Relaxed structures: Lu4Ti3O12

Biaxial strain was applied to Lu4Ti3O12 in the (0001) plane. Positive strain is tensile. Indices refer to the conventional cell of the ordered crystal (R-3). The atoms and the rest of the lattice relaxed, so that the only stress is the imposed one.

Lu4Ti3O12 (R-3), relaxed in r2SCAN (VASP):
{"group": "R-3", "cell": {"a": 5.381, "c": 25.308}, "sites": [["Lu", "6c", 0, 0, 0.1436], ["Lu", "6c", 0, 0, 0.2808], ["O", "18f", 0.0052, 0.5969, 0.2923], ["O", "18f", 0.0166, 0.4048, 0.8773], ["Ti", "3a", 0, 0, 0], ["Ti", "6c", 0, 0, 0.4221]]}

Lu4Ti3O12 (R-3), relaxed in PBEsol (VASP):
{"group": "R-3", "cell": {"a": 5.357, "c": 25.145}, "sites": [["Lu", "6c", 0, 0, 0.1429], ["Lu", "6c", 0, 0, 0.2807], ["O", "18f", 0.0051, 0.4083, 0.2921], ["O", "18f", 0.0178, 0.6117, 0.877], ["Ti", "3a", 0, 0, 0], ["Ti", "6c", 0, 0, 0.4226]]}

Lu4Ti3O12 (R-3), -1% biaxial strain in the (0001) plane, relaxed in r2SCAN (VASP):
{"group": "R-3", "cell": {"a": 5.327, "c": 25.633}, "sites": [["Lu", "6c", 0, 0, 0.1442], ["Lu", "6c", 0, 0, 0.2801], ["O", "18f", 0.0052, 0.5963, 0.2923], ["O", "18f", 0.0165, 0.4051, 0.8774], ["Ti", "3a", 0, 0, 0], ["Ti", "6c", 0, 0, 0.4217]]}

Lu4Ti3O12 (R-3), -1% biaxial strain in the (0001) plane, relaxed in PBEsol (VASP):
{"group": "R-3", "cell": {"a": 5.303, "c": 25.459}, "sites": [["Lu", "6c", 0, 0, 0.1433], ["Lu", "6c", 0, 0, 0.28], ["O", "18f", 0.0051, 0.409, 0.2921], ["O", "18f", 0.0177, 0.611, 0.877], ["Ti", "3a", 0, 0, 0], ["Ti", "6c", 0, 0, 0.4222]]}

Lu4Ti3O12 (R-3), -2% biaxial strain in the (0001) plane, relaxed in r2SCAN (VASP):
{"group": "R-3", "cell": {"a": 5.273, "c": 25.925}, "sites": [["Lu", "6c", 0, 0, 0.1444], ["Lu", "6c", 0, 0, 0.2796], ["O", "18f", 0.0053, 0.4099, 0.2923], ["O", "18f", 0.0166, 0.6106, 0.8773], ["Ti", "3a", 0, 0, 0], ["Ti", "6c", 0, 0, 0.4214]]}

Lu4Ti3O12 (R-3), -2% biaxial strain in the (0001) plane, relaxed in PBEsol (VASP):
{"group": "R-3", "cell": {"a": 5.25, "c": 25.781}, "sites": [["Lu", "6c", 0, 0, 0.1437], ["Lu", "6c", 0, 0, 0.2793], ["O", "18f", 0.005, 0.4098, 0.292], ["O", "18f", 0.0177, 0.6102, 0.877], ["Ti", "3a", 0, 0, 0], ["Ti", "6c", 0, 0, 0.4218]]}

Lu4Ti3O12 (R-3), -3% biaxial strain in the (0001) plane, relaxed in r2SCAN (VASP):
{"group": "R-3", "cell": {"a": 5.219, "c": 26.279}, "sites": [["Lu", "6c", 0, 0, 0.1449], ["Lu", "6c", 0, 0, 0.2787], ["O", "18f", 0.005, 0.4105, 0.2922], ["O", "18f", 0.0164, 0.61, 0.8773], ["Ti", "3a", 0, 0, 0], ["Ti", "6c", 0, 0, 0.421]]}

Lu4Ti3O12 (R-3), -3% biaxial strain in the (0001) plane, relaxed in PBEsol (VASP):
{"group": "R-3", "cell": {"a": 5.196, "c": 26.133}, "sites": [["Lu", "6c", 0, 0, 0.1442], ["Lu", "6c", 0, 0, 0.2784], ["O", "18f", 0.0048, 0.4105, 0.292], ["O", "18f", 0.0175, 0.6093, 0.8769], ["Ti", "3a", 0, 0, 0], ["Ti", "6c", 0, 0, 0.4214]]}

Lu4Ti3O12 (R-3), -3% biaxial strain in the (0001) plane, other dimensions held, relaxed in r2SCAN (VASP):
{"group": "R-3", "cell": {"a": 5.219, "c": 25.314}, "sites": [["Lu", "6c", 0, 0, 0.1421], ["Lu", "6c", 0, 0, 0.2815], ["O", "18f", 0.0062, 0.4135, 0.2921], ["O", "18f", 0.0202, 0.6081, 0.8767], ["Ti", "3a", 0, 0, 0], ["Ti", "6c", 0, 0, 0.4232]]}

Lu4Ti3O12 (R-3), -3% biaxial strain in the (0001) plane, other dimensions held, relaxed in PBEsol (VASP):
{"group": "R-3", "cell": {"a": 5.196, "c": 25.148}, "sites": [["Lu", "6c", 0, 0, 0.1413], ["Lu", "6c", 0, 0, 0.2813], ["O", "18f", 0.0062, 0.4136, 0.2918], ["O", "18f", 0.0215, 0.6078, 0.8763], ["Ti", "3a", 0, 0, 0], ["Ti", "6c", 0, 0, 0.4237]]}
